Relaxed structures: ZrSn3S7Se

One point defect at a time was put into ZrSn3S7Se: S vacancy (site 1 of 7); S vacancy (site 6 of 7); Se interstitial. The perfect cell has 24 atoms. Its lattice was held, and the atoms relaxed.

ZrSn3S7Se (P1), relaxed in rVV10:
24
Lattice="0.0004 -7.4963 0.0001 1.6811 3.7482 -6.3223 10.5611 1.8734 5.9465" pbc="T T T"
S 2.853 -1.874 -4.899
S 2.852 1.874 -4.899
Zr 0.85 -1.874 -3.167
S 5.34 0 -3.216
Zr 0.849 1.874 -3.167
S 5.34 3.748 -3.216
S 2.005 -3.748 -1.795
Sn 6.494 -1.874 -1.762
S 2.005 0 -1.795
Sn 6.494 1.874 -1.762
S 7.646 -3.748 -0.342
S 7.646 0 -0.342
Sn 0.038 -3.748 0.005
S 4.495 -1.874 -0.048
Sn 0.038 0 0.005
S 4.495 1.874 -0.048
Sn 5.657 -3.748 1.367
S 10.268 -1.875 1.406
Sn 5.656 0 1.367
S 10.267 1.873 1.406
Se 6.972 -5.622 2.863
Se 6.972 -1.874 2.863
S 9.438 -3.749 4.548
S 9.438 -0.001 4.548

A neutral S vacancy (site 1 of 7) in ZrSn3S7Se (P1), 24-atom cell, relaxed in rVV10:
23
Lattice="0.0004 -7.4963 0.0001 1.6811 3.7482 -6.3223 10.5611 1.8734 5.9465" pbc="T T T"
S 2.924 2.076 -5.05
S 2.766 -1.879 -4.858
Zr 1.154 1.901 -3.386
Zr 0.846 -1.811 -3.15
S 5.335 -0.023 -3.186
S 5.366 3.739 -3.202
S 2.037 -3.769 -1.807
S 1.882 0.073 -1.793
Sn 6.51 -1.895 -1.737
Sn 6.497 1.849 -1.74
Sn 11.873 -1.787 -0.48
S 7.646 -3.774 -0.318
S 7.674 -0.023 -0.321
S 4.512 -1.875 -0.03
S 4.509 1.834 -0.007
Sn 0.173 -3.669 0.055
Sn 5.649 -3.771 1.39
Sn 5.699 -0.026 1.405
S 10.312 1.931 1.383
S 10.165 -1.95 1.595
Se 7.003 -5.626 2.907
Se 6.972 -1.941 2.897
S 9.405 -0.204 4.428

A neutral S vacancy (site 6 of 7) in ZrSn3S7Se (P1), 24-atom cell, spin-polarized, relaxed in rVV10:
23
Lattice="0.0004 -7.4963 0.0001 1.6811 3.7482 -6.3223 10.5611 1.8734 5.9465" pbc="T T T"
S 2.841 -1.998 -4.838
S 2.889 1.844 -4.83
S 5.29 -0.35 -3.255
Zr 0.837 -1.892 -3.134
Zr 0.85 1.81 -3.141
Sn 5.911 2.055 -2.039
S 2.083 -3.8 -1.785
S 1.973 -0.052 -1.746
Sn 6.727 -1.665 -1.643
S 7.691 0.371 -0.553
S 7.558 -3.694 -0.436
Sn 12.214 5.561 -0.323
S 4.55 -1.786 -0.055
Sn 0.181 -3.81 0.029
S 4.378 1.754 0.224
Sn 5.969 0.067 1.236
Sn 5.631 -3.706 1.337
S 10.24 -1.934 1.448
S 10.324 1.828 1.403
Se 6.871 -1.813 2.84
Se 7.072 -5.559 2.864
S 9.468 -3.755 4.569
S 9.46 -0.098 4.589

A neutral Se interstitial in ZrSn3S7Se (P1), 24-atom cell, relaxed in rVV10:
25
Lattice="0.0004 -7.4963 0.0001 1.6811 3.7482 -6.3223 10.5611 1.8734 5.9465" pbc="T T T"
S 3.062 -1.969 -4.91
S 3.009 1.789 -4.928
Zr 1.227 -2.183 -3.12
S 5.254 0.096 -3.076
S 5.291 3.732 -3.068
S 2.198 -0.046 -1.993
S 2.24 -4.06 -1.882
Sn 6.303 -1.819 -1.597
Sn 6.465 1.923 -1.571
S 7.57 0.026 -0.173
Sn 0.428 -3.89 -0.099
S 7.521 -3.664 -0.134
Sn 0.324 -0.097 -0.139
S 4.4 -1.808 0.127
S 4.469 1.892 0.129
S 10.327 2.508 0.294
S 10.497 -1.85 1.278
Sn 5.559 -3.693 1.557
Sn 5.633 0.051 1.572
Se 9.665 1.387 2.113
Zr 11.323 3.521 2.487
Se 6.943 -1.84 3.037
Se 6.804 -5.549 3.171
S 9.745 -0.079 4.402
S 9.675 -3.793 4.503
